Relaxed structures from a DFT study of Mg on In's site in ZnInGaO4 (R3m)

They can include metastable forms and reference structures, such as a clean host or a free molecule. Learned potentials proposed many of the starting structures, and made any amorphous part.

A periodic cell (Ga9In8MgO36Zn9, charge -1), relaxed in r2SCAN:
63
Lattice="-4.966 -8.6013 0 4.966 -8.6013 0 -1.6553 -4.7785 8.5883" pbc="T T T"
Zn 0.002 -17.199 0.021
O -1.659 -6.684 0.547
O 1.66 -6.689 0.548
O -0.004 -3.816 0.546
O 0.009 -15.27 0.565
O -1.642 -12.415 0.556
O 1.651 -12.418 0.574
O -3.293 -9.563 0.56
O 0.003 -9.568 0.556
O 3.302 -9.571 0.565
O 0.006 -17.2 2.433
O -1.654 -14.331 2.499
O 1.664 -14.331 2.519
Ga -1.651 -12.419 2.526
Ga 1.661 -12.421 2.531
O -3.308 -11.47 2.497
O 0.004 -11.465 2.54
O 3.317 -11.468 2.52
Ga 0.004 -9.556 2.527
O -1.646 -8.594 2.496
O 1.657 -8.596 2.501
Ga -1.655 -6.683 2.519
Ga 1.658 -6.686 2.521
O 0.003 -5.73 2.482
Ga 0 -3.817 2.519
Ga 0.007 -15.294 2.56
Ga 3.322 -9.553 2.56
Ga -3.312 -9.55 2.557
O -1.613 -18.131 4.479
O -3.321 -15.28 4.467
O 0.001 -15.336 4.479
O -4.961 -12.437 4.47
O -1.666 -12.428 4.478
O 1.67 -12.429 4.486
O -3.344 -9.534 4.475
O 0.003 -9.542 4.48
O -1.639 -6.682 4.47
Mg -0.001 -17.199 5.548
In -1.634 -14.368 5.54
In 1.638 -14.369 5.547
In 0.001 -11.469 5.532
In -3.333 -11.432 5.545
In 3.336 -11.432 5.548
In -1.696 -8.595 5.545
In 1.699 -8.595 5.541
In -0.002 -5.728 5.564
O -1.621 -16.262 6.586
O -3.302 -13.374 6.606
O -0.003 -13.37 6.611
O -4.963 -10.463 6.589
O -1.649 -10.512 6.605
O 1.647 -10.509 6.609
O -3.348 -7.666 6.588
O 0.002 -7.65 6.605
O -1.662 -4.771 6.625
Zn -0.004 -19.098 8.534
Zn -1.643 -16.25 8.524
Zn 1.642 -16.247 8.533
Zn -3.298 -19.109 8.579
Zn -3.306 -13.379 8.575
Zn 0.007 -13.388 8.58
Zn -1.655 -10.509 8.572
Zn 0.005 -7.642 8.575

A periodic cell (Ga9In8MgO36Zn9, charge +1), relaxed in r2SCAN:
63
Lattice="-4.966 -8.6013 0 4.966 -8.6013 0 -1.6553 -4.7785 8.5883" pbc="T T T"
Zn 0.006 -17.184 0.008
Zn 1.628 -14.267 0.126
Zn 0.072 -11.533 0.113
O -1.664 -12.44 0.523
O -3.291 -9.565 0.531
O -0.017 -9.601 0.495
O -1.676 -6.656 0.531
O 1.629 -6.689 0.547
O -0.019 -15.266 0.573
O 3.314 -9.567 0.551
O 0.015 -3.815 0.558
O 1.765 -12.385 0.654
O 0.019 -11.471 2.449
O 0.018 -17.195 2.472
Ga -0.009 -15.296 2.55
O -1.672 -14.335 2.542
O 1.651 -14.345 2.526
Ga -1.64 -12.422 2.455
O -3.296 -11.468 2.549
Ga -0.013 -9.564 2.506
Ga 3.318 -9.554 2.513
Ga -3.305 -9.547 2.508
O -1.649 -8.582 2.48
O 1.63 -8.6 2.486
Ga -1.648 -6.674 2.538
Ga 1.654 -6.698 2.517
Ga 0.011 -3.801 2.52
Ga 1.692 -12.418 2.575
O 3.349 -11.466 2.61
O 0.022 -5.712 2.578
O -1.625 -18.104 4.429
O -1.58 -12.389 4.401
O -3.24 -15.33 4.546
O -0.035 -15.324 4.505
O 1.627 -12.447 4.496
O -3.349 -9.555 4.476
O -0.034 -9.578 4.458
O -1.631 -6.665 4.491
O -4.945 -12.341 4.563
Mg 0.095 -17.148 5.316
In -1.614 -14.252 5.391
In -3.211 -11.463 5.369
In 3.26 -11.409 5.479
In 1.662 -8.677 5.486
In -1.676 -8.582 5.54
In 1.657 -14.356 5.582
In -0.009 -11.472 5.568
In 0.009 -5.716 5.575
O -0.047 -13.415 6.606
O -3.25 -13.34 6.557
O -1.714 -10.52 6.585
O 1.589 -10.546 6.589
O -3.331 -7.662 6.554
O 0.058 -7.659 6.581
O -1.636 -4.703 6.614
O -0.582 -18.44 6.814
O -1.361 -17.11 6.826
Zn 1.641 -10.533 8.549
Zn -3.284 -7.638 8.495
Zn 0.003 -7.644 8.544
Zn -3.302 -13.361 8.552
Zn -0.006 -13.395 8.585
Zn -1.664 -10.494 8.555

A periodic cell (Ga25In24MgO100Zn25, charge -1), relaxed in r2SCAN:
175
Lattice="-8.2766 -4.7785 8.5883 0 9.557 8.5883 -8.2766 4.7785 -8.5883" pbc="T T T"
Zn -8.276 4.777 -8.57
O -8.276 4.777 -6.153
Ga -9.925 3.825 -6.044
Ga -6.626 3.825 -6.044
Ga -8.276 6.682 -6.044
O -9.892 3.844 -4.123
O -6.659 3.843 -4.123
O -8.277 6.643 -4.123
In -13.232 1.916 -3.038
In -3.32 1.915 -3.038
In -9.903 1.958 -3.046
In -6.65 1.958 -3.045
In -11.531 4.777 -3.045
Mg -8.277 4.777 -3.049
In -5.022 4.778 -3.045
In -9.904 7.595 -3.045
In -6.649 7.595 -3.046
In -8.276 10.499 -3.038
O -11.588 2.865 -1.978
O -8.277 2.912 -2.001
O -4.964 2.865 -1.977
O -9.893 5.71 -2
O -6.662 5.71 -2.001
O -8.276 8.601 -1.977
Zn -8.276 2.882 -0.058
Zn -9.918 5.725 -0.058
Zn -6.635 5.725 -0.058
Zn -11.577 2.872 -0.013
Zn -4.974 2.871 -0.012
Zn -3.318 5.732 -0.015
Zn -8.277 8.589 -0.012
Zn -4.971 8.594 -0.015
O -13.236 1.915 0.549
O -8.277 10.504 0.549
O -9.924 1.914 0.558
O -6.628 1.913 0.559
O -3.316 1.914 0.551
O -11.582 4.783 0.559
O -8.277 4.778 0.573
O -4.971 4.783 0.559
O -9.934 7.637 0.559
O -6.62 7.636 0.558
Ga -11.589 -0.954 2.528
Ga -8.276 -0.956 2.529
Ga -4.963 -0.955 2.528
O -13.236 0.003 2.493
O -9.93 -0.001 2.51
O -6.622 -0.001 2.51
O -3.315 0.002 2.495
Ga -13.239 1.912 2.522
Ga -9.927 1.912 2.525
Ga -6.625 1.912 2.525
Ga -3.313 1.912 2.523
O -14.891 2.868 2.494
O -11.58 2.869 2.504
O -8.276 2.865 2.526
O -4.971 2.869 2.505
O -1.66 2.868 2.495
Ga -14.896 4.774 2.528
Ga -11.583 4.78 2.525
Ga -8.276 4.777 2.525
Ga -4.969 4.78 2.525
Ga -1.656 4.774 2.528
O -13.241 5.734 2.511
O -9.932 5.733 2.529
O -6.62 5.733 2.526
O -3.311 5.734 2.511
Ga -13.242 7.644 2.529
Ga -9.932 7.64 2.525
Ga -6.62 7.64 2.525
Ga -3.311 7.644 2.529
O -11.587 8.598 2.511
O -8.276 8.592 2.504
O -4.965 8.598 2.51
Ga -11.584 10.512 2.528
Ga -8.276 10.507 2.522
Ga -4.969 10.512 2.528
O -9.93 11.46 2.494
O -6.622 11.46 2.493
O -11.597 -0.954 4.477
O -8.277 -0.958 4.48
O -4.956 -0.954 4.477
O -13.237 1.914 4.466
O -9.935 1.91 4.48
O -6.619 1.91 4.48
O -3.317 1.913 4.467
O -14.901 4.767 4.477
O -11.589 4.775 4.48
O -8.277 4.777 4.482
O -4.964 4.775 4.48
O -1.653 4.767 4.477
O -13.243 7.644 4.48
O -9.931 7.647 4.48
O -6.623 7.647 4.48
O -3.31 7.644 4.48
O -11.58 10.519 4.477
O -8.277 10.505 4.466
O -4.973 10.518 4.477
In -8.277 2.862 5.549
In -13.249 5.723 5.55
In -9.935 5.734 5.548
In -6.619 5.734 5.548
In -11.582 8.61 5.55
In -8.276 -2.868 5.559
In -9.943 -0.002 5.55
In -6.61 -0.002 5.55
In -11.599 2.859 5.552
In -4.956 2.859 5.552
In -3.305 5.723 5.55
In -14.896 8.599 5.559
In -8.277 8.613 5.552
In -4.971 8.61 5.55
In -1.656 8.599 5.559
O -9.934 -1.913 6.61
O -6.618 -1.913 6.61
O -11.599 0.948 6.607
O -4.954 0.948 6.607
O -8.277 0.951 6.61
O -13.255 3.813 6.607
O -9.935 3.82 6.611
O -6.62 3.821 6.612
O -3.299 3.814 6.607
O -14.899 6.686 6.61
O -11.59 6.69 6.609
O -8.277 6.691 6.611
O -4.963 6.69 6.61
O -1.653 6.686 6.61
O -13.241 9.558 6.61
O -9.932 9.57 6.607
O -6.622 9.569 6.607
O -3.311 9.557 6.61
Zn -9.932 -1.911 8.582
Zn -6.62 -1.911 8.581
Zn -8.277 0.955 8.578
Zn -4.958 0.954 8.573
Zn -9.933 3.822 8.579
Zn -6.62 3.822 8.579
Zn -3.306 3.816 8.573
Zn -14.897 6.687 8.581
Zn -11.588 6.689 8.577
Zn -8.277 6.691 8.578
Zn -4.966 6.689 8.578
Zn -1.656 6.687 8.581
Zn -13.241 9.556 8.581
Zn -9.929 9.564 8.573
Zn -6.624 9.563 8.573
Zn -3.312 9.555 8.582
O -8.276 -2.852 9.138
O -9.934 0.006 9.143
O -6.618 0.006 9.142
O -11.586 2.867 9.146
O -8.277 2.868 9.147
O -4.967 2.867 9.146
O -13.238 5.727 9.142
O -9.931 5.733 9.147
O -6.623 5.733 9.147
O -3.315 5.728 9.142
O -14.883 8.592 9.137
O -11.58 8.6 9.142
O -8.277 8.6 9.146
O -4.973 8.599 9.143
O -1.669 8.592 9.138
O -8.275 0.955 11.094
Ga -8.276 2.865 11.118
O -9.93 3.822 11.097
O -6.621 3.822 11.097
Ga -9.933 5.734 11.118
Ga -6.62 5.734 11.118
O -11.586 6.688 11.094
O -8.276 6.688 11.097
O -4.966 6.688 11.094
O -8.276 2.866 13.069
O -9.931 5.733 13.068
O -6.621 5.733 13.068
O -8.276 4.777 15.212

A periodic cell (Ga25In24MgO100Zn25, charge +1), relaxed in r2SCAN:
175
Lattice="-8.2766 -4.7785 8.5883 0 9.557 8.5883 -8.2766 4.7785 -8.5883" pbc="T T T"
Ga -9.934 3.822 -6.071
Ga -6.625 3.817 -6.06
O -8.268 4.785 -6.087
Ga -8.287 6.691 -6.056
O -9.913 3.841 -4.162
O -6.677 3.803 -4.092
O -8.326 6.657 -4.089
Mg -8.198 4.827 -3.268
In -6.515 1.888 -3.215
In -9.903 7.756 -3.213
In -13.283 1.891 -3.056
In -10.007 1.966 -3.097
In -11.582 4.69 -3.095
In -3.285 1.92 -3.038
In -5 4.792 -3.032
In -6.63 7.615 -3.028
In -8.259 10.537 -3.039
O -11.672 2.822 -1.994
O -5.001 2.849 -2.003
O -6.664 5.712 -2.027
O -8.314 8.587 -2.002
O -8.871 3.546 -1.766
O -9.644 4.877 -1.762
Zn -6.606 5.745 -0.077
Zn -9.941 0.023 -0.005
Zn -6.633 0.036 -0.02
Zn -3.311 0.006 -0.014
Zn -11.603 2.861 -0.023
Zn -4.968 2.874 -0.028
Zn -13.23 5.719 -0.007
Zn -11.565 8.575 -0.021
Zn -8.274 8.598 -0.025
Zn -8.31 2.95 0.124
Zn -9.877 5.664 0.125
O -6.655 1.961 0.529
O -9.909 7.592 0.525
O -13.254 1.907 0.565
O -9.94 1.931 0.571
O -3.314 1.923 0.552
O -11.579 4.766 0.569
O -4.974 4.773 0.559
O -6.631 7.644 0.559
O -8.271 10.508 0.552
O -8.189 4.828 0.678
Ga -4.98 -0.951 2.499
Ga -11.591 -0.948 2.529
Ga -8.28 -0.945 2.521
O -13.257 -0.007 2.526
O -9.937 0.008 2.515
O -6.627 0.022 2.482
O -3.325 0.009 2.501
Ga -13.249 1.91 2.532
Ga -9.938 1.916 2.546
Ga -6.62 1.92 2.534
Ga -3.304 1.905 2.522
O -14.914 2.86 2.525
O -11.593 2.866 2.522
O -8.273 2.874 2.533
O -4.949 2.854 2.538
O -1.669 2.891 2.546
Ga -14.895 4.773 2.529
Ga -11.587 4.773 2.543
Ga -4.954 4.78 2.531
Ga -1.65 4.812 2.482
O -13.24 5.728 2.516
O -9.924 5.735 2.531
O -3.312 5.742 2.491
Ga -13.236 7.639 2.52
Ga -9.924 7.643 2.532
Ga -3.307 7.65 2.521
Ga -6.615 7.657 2.531
O -11.571 8.587 2.479
O -8.281 8.625 2.534
O -4.962 8.599 2.489
Ga -11.591 10.5 2.499
Ga -8.28 10.525 2.523
Ga -4.936 10.504 2.482
O -6.609 11.448 2.547
O -9.933 11.453 2.503
Ga -8.238 4.802 2.603
O -6.58 5.76 2.597
O -4.995 -0.971 4.448
O -1.648 4.868 4.435
O -11.618 10.5 4.447
O -4.888 10.481 4.435
O -11.606 -0.953 4.483
O -8.277 -0.946 4.471
O -13.243 1.916 4.475
O -9.926 1.921 4.492
O -6.603 1.911 4.491
O -3.236 1.851 4.538
O -14.909 4.764 4.484
O -11.578 4.785 4.49
O -8.268 4.787 4.521
O -4.931 4.76 4.498
O -13.236 7.647 4.47
O -9.925 7.668 4.49
O -6.624 7.692 4.497
O -3.309 7.651 4.474
O -8.293 10.611 4.54
In -8.283 -2.862 5.542
In -9.937 0.009 5.548
In -13.241 5.733 5.546
In -14.898 8.598 5.541
In -1.65 8.608 5.538
In -6.616 -0.002 5.554
In -11.592 2.868 5.559
In -8.266 2.867 5.576
In -4.945 2.851 5.57
In -9.93 5.75 5.577
In -6.608 5.747 5.554
In -3.308 5.755 5.559
In -11.59 8.613 5.554
In -8.282 8.633 5.572
In -4.951 8.6 5.559
O -9.931 -1.902 6.607
O -6.639 -1.913 6.609
O -4.895 0.925 6.602
O -11.595 0.952 6.611
O -8.263 0.952 6.615
O -13.252 3.826 6.611
O -9.93 3.828 6.616
O -6.596 3.825 6.616
O -3.24 3.783 6.586
O -14.892 6.691 6.606
O -11.587 6.709 6.615
O -8.266 6.717 6.618
O -4.961 6.698 6.617
O -1.648 6.697 6.609
O -13.256 9.547 6.609
O -9.926 9.639 6.604
O -6.624 9.646 6.588
O -3.304 9.566 6.609
Zn -9.933 -1.907 8.57
Zn -6.63 -1.918 8.58
Zn -11.595 0.961 8.575
Zn -8.258 0.961 8.581
Zn -13.244 3.817 8.576
Zn -9.928 3.827 8.582
Zn -6.612 3.822 8.585
Zn -14.897 6.688 8.568
Zn -11.576 6.707 8.582
Zn -8.275 6.703 8.587
Zn -4.968 6.691 8.587
Zn -1.653 6.689 8.573
Zn -13.255 9.556 8.578
O -9.927 0.005 9.124
O -6.608 -0.009 9.143
O -11.584 2.871 9.139
O -8.271 2.872 9.139
O -4.951 2.855 9.131
O -13.238 5.74 9.124
O -9.927 5.74 9.139
O -6.623 5.736 9.135
O -3.306 5.715 9.119
O -14.904 8.587 9.15
O -11.591 8.622 9.142
O -8.281 8.626 9.132
O -4.982 8.618 9.119
O -1.661 8.6 9.146
O -8.294 -2.862 9.152
O -8.261 0.963 11.076
Ga -8.269 2.874 11.107
O -9.927 3.826 11.092
O -6.609 3.823 11.081
Ga -9.923 5.739 11.107
Ga -6.621 5.736 11.101
O -11.574 6.702 11.075
O -8.271 6.702 11.081
O -4.964 6.692 11.063
O -6.638 5.729 13.049
O -8.271 2.876 13.056
O -9.924 5.74 13.056
O -8.276 4.782 15.198
Zn -8.277 4.781 17.168

A periodic cell (Ga9In8MgO36Zn9, charge +1), relaxed in r2SCAN:
63
Lattice="-4.966 -8.6013 0 4.966 -8.6013 0 -1.6553 -4.7785 8.5883" pbc="T T T"
Zn -0.016 -5.742 0.017
Zn -1.687 -8.564 0.066
Zn 0.084 -11.448 0.202
O -0.026 -15.289 0.354
O -1.601 -12.416 0.52
O 0.027 -9.531 0.514
O 0.016 -3.824 0.545
O 1.668 -12.507 0.598
O -3.343 -9.558 0.565
O 3.3 -9.576 0.586
O 1.699 -6.654 0.581
O -1.711 -6.634 0.611
Ga -0.04 -15.313 2.203
O -1.645 -8.599 2.43
O 0.001 -17.129 2.533
Ga -1.64 -12.403 2.515
O -3.298 -11.48 2.466
O 3.297 -11.503 2.513
O 0.026 -11.446 2.459
Ga -3.31 -9.551 2.541
Ga 0.011 -9.523 2.526
Ga 1.675 -6.658 2.547
O -0.009 -5.755 2.502
Ga 0.002 -3.835 2.512
O -1.575 -14.335 2.599
Ga 1.652 -12.472 2.579
Ga 3.326 -9.568 2.561
O 1.671 -8.57 2.556
Ga -1.692 -6.694 2.566
O 1.51 -14.425 2.703
O -3.278 -9.546 4.449
O -1.585 -18.187 4.47
O -3.298 -15.21 4.505
O 1.625 -12.477 4.505
O -4.946 -12.448 4.457
O -1.644 -12.327 4.456
O -0.011 -9.539 4.453
O -1.682 -6.708 4.494
O -0.435 -15.624 5.031
In 1.726 -8.581 5.376
Mg 0.139 -17.443 5.522
In 3.32 -11.48 5.515
In -3.333 -11.408 5.52
In 0.027 -11.418 5.548
In 1.604 -14.412 5.618
In -1.786 -14.092 5.596
In -1.645 -8.606 5.59
In -0.039 -5.733 5.554
O -1.254 -16.118 6.319
O 1.684 -10.431 6.535
O -0.024 -13.334 6.606
O -4.969 -10.523 6.553
O -1.642 -10.529 6.633
O -3.307 -7.716 6.608
O 0.103 -7.655 6.586
O -1.696 -4.797 6.587
O -3.393 -13.301 6.672
Zn -4.941 -10.517 8.451
Zn 1.611 -10.462 8.461
Zn -1.675 -4.848 8.524
Zn 0.036 -13.345 8.582
Zn -3.314 -7.675 8.561
Zn 0.008 -7.642 8.56

A periodic cell (Ga9In8MgO36Zn9, charge +1), relaxed in r2SCAN:
63
Lattice="-4.966 -8.6013 0 4.966 -8.6013 0 -1.6553 -4.7785 8.5883" pbc="T T T"
Zn 0.036 -5.689 0.015
Zn -1.66 -2.894 0.02
Zn -1.646 -8.568 0.055
O 0.012 -15.236 0.434
O -3.302 -9.577 0.469
O 3.196 -9.603 0.532
O 1.626 -12.438 0.571
O -0.01 -9.58 0.557
O 1.7 -6.687 0.562
O -1.617 -6.644 0.561
O 0.064 -3.776 0.614
O -1.696 -12.455 0.662
O -0.093 -17.234 2.179
Ga 0.066 -15.355 2.349
Ga -3.361 -9.455 2.377
O 1.661 -14.358 2.51
Ga 1.645 -12.449 2.531
O 3.301 -11.492 2.536
Ga -0.027 -9.56 2.526
Ga 3.263 -9.577 2.538
O -1.671 -8.582 2.465
Ga -1.613 -6.657 2.544
Ga 1.704 -6.686 2.549
O 0.061 -5.706 2.5
Ga -1.648 -12.424 2.606
O -0.004 -11.472 2.574
O 1.621 -8.593 2.564
Ga 0.028 -3.781 2.572
O -1.521 -14.4 2.703
O -3.289 -11.305 2.759
O 0.549 -15.988 4.299
O -3.633 -8.701 4.285
O -1.602 -18.136 4.475
O -3.303 -15.265 4.507
O -1.701 -12.468 4.549
O 1.637 -12.494 4.49
O -4.959 -12.438 4.512
O -0.093 -9.547 4.479
O -1.592 -6.665 4.487
In -0.013 -11.479 5.501
In 3.307 -11.447 5.514
In 1.67 -8.617 5.461
In 1.703 -14.396 5.593
In -3.352 -11.542 5.627
In -1.674 -8.537 5.604
In -0.01 -5.737 5.595
In -1.754 -14.355 5.663
Mg -0.102 -17.255 5.807
O -0.027 -13.474 6.533
O -1.643 -16.25 6.601
O -4.916 -10.486 6.554
O -1.732 -10.484 6.564
O 1.618 -10.51 6.559
O 0.037 -7.666 6.602
O -1.667 -4.76 6.619
O -3.35 -13.391 6.684
O -3.336 -7.683 6.668
Zn -4.93 -16.249 8.539
Zn -4.917 -10.497 8.522
Zn 1.657 -10.492 8.51
Zn -1.677 -16.269 8.584
Zn -0.034 -13.39 8.556
Zn 3.222 -13.412 8.571

A periodic cell (Ga9In8MgO36Zn9, charge +1), relaxed in HSE06:
63
Lattice="-4.966 -8.6013 0 4.966 -8.6013 0 -1.6553 -4.7785 8.5883" pbc="T T T"
Zn -0.002 -17.187 0.002
Zn 1.62 -14.268 0.137
Zn 0.073 -11.538 0.124
O -1.66 -12.437 0.532
O -3.297 -9.558 0.535
O -0.017 -9.601 0.499
O -1.679 -6.661 0.537
O 1.634 -6.687 0.545
O -0.022 -15.273 0.579
O 3.307 -9.563 0.559
O 0.017 -3.82 0.552
O 1.761 -12.391 0.668
O 0.015 -17.198 2.494
Ga -0.011 -15.298 2.547
O 1.653 -14.352 2.532
O -1.672 -14.333 2.55
Ga -1.641 -12.422 2.451
O -3.297 -11.47 2.546
O 0.018 -11.468 2.458
Ga -0.014 -9.559 2.504
Ga 3.313 -9.559 2.515
Ga -3.306 -9.548 2.507
O -1.651 -8.585 2.492
O 1.627 -8.592 2.492
Ga -1.645 -6.678 2.539
Ga 1.657 -6.696 2.509
Ga 0.015 -3.804 2.508
Ga 1.694 -12.421 2.58
O 3.356 -11.475 2.606
O 0.026 -5.713 2.584
O -1.656 -18.126 4.425
O -1.581 -12.386 4.397
O -0.034 -15.313 4.502
O 1.629 -12.445 4.495
O -3.339 -9.558 4.478
O -0.035 -9.575 4.457
O -1.622 -6.662 4.49
O -3.233 -15.331 4.551
O -4.947 -12.331 4.568
Mg 0.092 -17.148 5.315
In -1.615 -14.243 5.381
In -3.205 -11.466 5.364
In 3.256 -11.414 5.477
In 1.652 -8.675 5.477
In -1.67 -8.58 5.54
In 1.662 -14.354 5.576
In -0.007 -11.468 5.563
In 0.013 -5.714 5.58
O -3.25 -13.34 6.542
O -0.042 -13.41 6.588
O -1.709 -10.52 6.575
O 1.589 -10.544 6.58
O 0.06 -7.655 6.577
O -3.303 -7.644 6.557
O -1.636 -4.705 6.601
O -0.595 -18.43 6.817
O -1.357 -17.129 6.827
Zn -3.304 -13.364 8.546
Zn 1.644 -10.526 8.548
Zn -3.286 -7.639 8.505
Zn 0.005 -7.64 8.546
Zn -0.012 -13.39 8.576
Zn -1.668 -10.501 8.555

A periodic cell (Ga9In8MgO36Zn9, charge -1), relaxed in HSE06:
63
Lattice="-4.966 -8.6013 0 4.966 -8.6013 0 -1.6553 -4.7785 8.5883" pbc="T T T"
Zn -0.002 -17.198 0.012
O 0.007 -15.274 0.566
O -1.646 -12.417 0.561
O 1.654 -12.42 0.574
O -3.299 -9.56 0.562
O 0.002 -9.564 0.562
O 3.302 -9.566 0.566
O -1.659 -6.685 0.552
O 1.657 -6.687 0.555
O -0.003 -3.816 0.552
O 0.006 -17.201 2.452
O -1.656 -14.332 2.505
O 1.667 -14.333 2.519
Ga -1.65 -12.421 2.532
Ga 1.663 -12.424 2.532
O -3.308 -11.473 2.503
O 0.005 -11.467 2.535
O 3.319 -11.472 2.52
Ga 0.004 -9.556 2.532
O -1.645 -8.595 2.503
O 1.656 -8.596 2.506
Ga -1.653 -6.685 2.523
Ga 1.658 -6.687 2.527
O 0.004 -5.732 2.49
Ga 0.001 -3.821 2.522
Ga 0.008 -15.292 2.557
Ga -3.31 -9.553 2.556
Ga 3.32 -9.556 2.558
O -1.631 -18.141 4.475
O -3.319 -15.282 4.47
O 0.001 -15.314 4.474
O -4.961 -12.435 4.472
O -1.659 -12.425 4.482
O 1.666 -12.425 4.487
O -3.326 -9.544 4.471
O 0.003 -9.547 4.483
O -1.64 -6.682 4.472
Mg 0.001 -17.198 5.54
In -1.636 -14.364 5.54
In 1.642 -14.364 5.544
In 0.003 -11.466 5.535
In -3.33 -11.435 5.542
In 3.334 -11.436 5.545
In -1.69 -8.594 5.542
In 1.694 -8.595 5.54
In -0.001 -5.728 5.562
O -1.637 -16.252 6.583
O -3.303 -13.372 6.597
O -0.001 -13.37 6.603
O -4.964 -10.483 6.583
O -1.65 -10.51 6.599
O 1.651 -10.508 6.602
O -3.33 -7.653 6.583
O 0.001 -7.647 6.597
O -1.661 -4.77 6.609
Zn -0.005 -19.099 8.532
Zn -1.644 -16.25 8.528
Zn 1.643 -16.244 8.532
Zn -3.301 -19.11 8.578
Zn -3.31 -13.379 8.572
Zn 0.004 -13.384 8.579
Zn -1.657 -10.508 8.573
Zn 0.003 -7.641 8.572

A periodic cell (Ga9In8MgO36Zn9, net moment 1 μB), relaxed in HSE06:
63
Lattice="-4.966 -8.6013 0 4.966 -8.6013 0 -1.6553 -4.7785 8.5883" pbc="T T T"
Zn 0.001 -0.026 0.005
Zn 1.661 -14.329 0.137
O -0.012 -15.293 0.523
O -1.648 -12.414 0.546
O 1.661 -12.394 0.541
O -1.623 -6.707 0.545
O -3.297 -9.564 0.57
O 0.002 -9.552 0.57
O 3.304 -9.564 0.567
O 1.652 -6.691 0.561
O 0.004 -3.818 0.554
O 1.662 -14.332 2.344
O 0.003 -17.195 2.455
O -1.651 -14.336 2.48
Ga -1.648 -12.422 2.517
Ga 1.661 -12.396 2.531
O -3.305 -11.474 2.52
O 0.008 -11.465 2.513
O 3.318 -11.47 2.515
Ga 0.006 -9.556 2.533
O -1.66 -8.604 2.537
O 1.671 -8.604 2.532
Ga -1.631 -6.7 2.53
Ga 1.661 -6.689 2.525
O 0.005 -5.721 2.515
Ga 0.005 -3.812 2.524
Ga -0.014 -15.299 2.559
Ga -3.32 -9.562 2.567
Ga 3.326 -9.559 2.568
O -1.592 -18.163 4.512
O -3.313 -15.277 4.465
O 0.029 -15.279 4.451
O 1.661 -12.458 4.459
O -4.967 -12.395 4.501
O -1.645 -12.433 4.467
O -3.376 -9.562 4.513
O 0.001 -9.551 4.48
O -1.672 -6.663 4.454
Mg 0.002 -17.138 5.545
In -1.632 -14.358 5.531
In -3.293 -11.462 5.538
In 0.003 -11.469 5.523
In 3.299 -11.459 5.548
In -1.693 -8.593 5.531
In 1.694 -8.593 5.532
In -0.002 -5.728 5.543
In 1.641 -14.358 5.579
O -1.633 -16.239 6.569
O -3.304 -13.371 6.587
O -0.003 -13.364 6.603
O -1.653 -10.512 6.589
O 1.647 -10.515 6.589
O -3.326 -7.651 6.58
O -0.006 -7.64 6.579
O -1.656 -4.769 6.604
O -4.969 -10.501 6.718
Zn -1.658 -16.231 8.518
Zn -3.298 -7.632 8.527
Zn -3.311 -13.403 8.557
Zn 0.006 -13.384 8.579
Zn -1.638 -10.497 8.558
Zn 1.64 -10.501 8.567
Zn 0.001 -7.638 8.557

A periodic cell (Ga9In8MgO36Zn9, charge +1), relaxed in DD-RSH-CAM:
63
Lattice="-4.966 -8.6013 0 4.966 -8.6013 0 -1.6553 -4.7785 8.5883" pbc="T T T"
Zn -0.004 -17.188 0.003
Zn 0.072 -11.545 0.14
Zn 1.612 -14.267 0.158
O -1.66 -12.439 0.547
O -3.299 -9.556 0.548
O -0.016 -9.596 0.514
O -0.026 -15.277 0.597
O 3.305 -9.56 0.571
O -1.674 -6.659 0.553
O 1.637 -6.685 0.554
O 0.02 -3.82 0.562
O 1.758 -12.392 0.677
O 0.018 -11.467 2.449
O 0.012 -17.202 2.501
O 1.652 -14.354 2.524
Ga -1.642 -12.421 2.455
O -3.298 -11.467 2.543
Ga -0.015 -9.556 2.507
Ga 3.31 -9.559 2.519
Ga -3.308 -9.544 2.514
O -1.654 -8.585 2.494
O 1.624 -8.589 2.491
Ga -1.643 -6.68 2.545
Ga 1.657 -6.695 2.51
Ga 0.016 -3.804 2.51
Ga -0.012 -15.304 2.555
O -1.672 -14.333 2.554
Ga 1.696 -12.42 2.581
O 3.359 -11.477 2.59
O 0.029 -5.711 2.579
O -1.675 -18.14 4.42
O -1.579 -12.383 4.39
O -0.032 -15.316 4.506
O 1.63 -12.445 4.487
O -3.339 -9.558 4.483
O -0.036 -9.575 4.454
O -1.621 -6.662 4.489
O -3.228 -15.336 4.554
O -4.946 -12.325 4.573
Mg 0.09 -17.151 5.321
In -3.197 -11.468 5.348
In -1.615 -14.235 5.361
In 3.249 -11.413 5.47
In 1.647 -8.682 5.466
In -1.667 -8.582 5.536
In 1.662 -14.351 5.568
In -0.006 -11.466 5.554
In 0.015 -5.714 5.572
O -3.249 -13.34 6.527
O -0.043 -13.406 6.57
O -1.706 -10.523 6.56
O 1.586 -10.546 6.566
O 0.063 -7.653 6.566
O -3.28 -7.63 6.554
O -1.634 -4.705 6.587
O -0.609 -18.421 6.817
O -1.351 -17.147 6.825
Zn -3.304 -13.363 8.55
Zn 1.646 -10.524 8.544
Zn -3.283 -7.638 8.515
Zn 0.007 -7.639 8.548
Zn -0.014 -13.389 8.574
Zn -1.667 -10.502 8.554
